Orthorhombic LiO4Cl from first principles

This crystal was modelled from NaO4Cl (Cmcm) by replacing Na by Li.

Method
Quantum ESPRESSO relaxed the cell in PBEsol, with GBRV 1.5 ultrasoft PBEsol pseudopotentials, cutoffs of 40 Ry for the orbitals and 320 Ry for the density, and Gaussian smearing of 0.02 eV. That geometry also served for the hybrid PBE0@PBE (GPAW). A copy was also relaxed with the machine-learned potential MACE-MPA-0.

Computing times, on virtual CPUs of a shared server
Method | k-points | One run
PBEsol (Quantum ESPRESSO) | 6×6×4 | 1.7 min on 2 CPUs
PBE0@PBE (GPAW) | 3×3×2 | not given
MACE-MPA-0 | n/a | under 1 s on 1 CPU
One run is the wall time to compute the 12-atom cell from scratch, at fixed geometry with those k-points, plus any analysis of its bands, orbitals and charges, which differs between methods.

The cell's proportions changed by 27% as it relaxed. The PBE0@PBE k-mesh misses a band edge, which was reached by a step of 0.08 eV along the PBEsol bands.

Structure
Orthorhombic, Cmcm (No. 63), with a = 6.461 Å, b = 7.203 Å, c = 6.269 Å
O 8g (0.182, 0.073, 1/4), 8f (0, 0.312, 0.064)
Li 4c (0, 0.596, 1/4)
Cl 4c (0, 0.190, 1/4)

Li has 6 O at 2.06 to 2.35 Å; Cl has 4 O at 1.45 to 1.46 Å.

Stability
At 0 K, MACE-MPA-0 finds it unstable, with imaginary vibration at the zone centre (down to 43i cm⁻¹).

Properties
Property | Method and value
Band gap (eV) | PBEsol gives 5.96, PBE0@PBE gives 8.93
Formation energy (eV/atom) | PBEsol gives −0.680, MACE-MPA-0 gives −0.731
Volume per atom (Å³) | PBEsol gives 12.16, MACE-MPA-0 gives 13.70
Harmonic-mean electron mass (m_e) | PBEsol gives 0.816

In PBEsol the gap is indirect; the valence edge is mainly O p.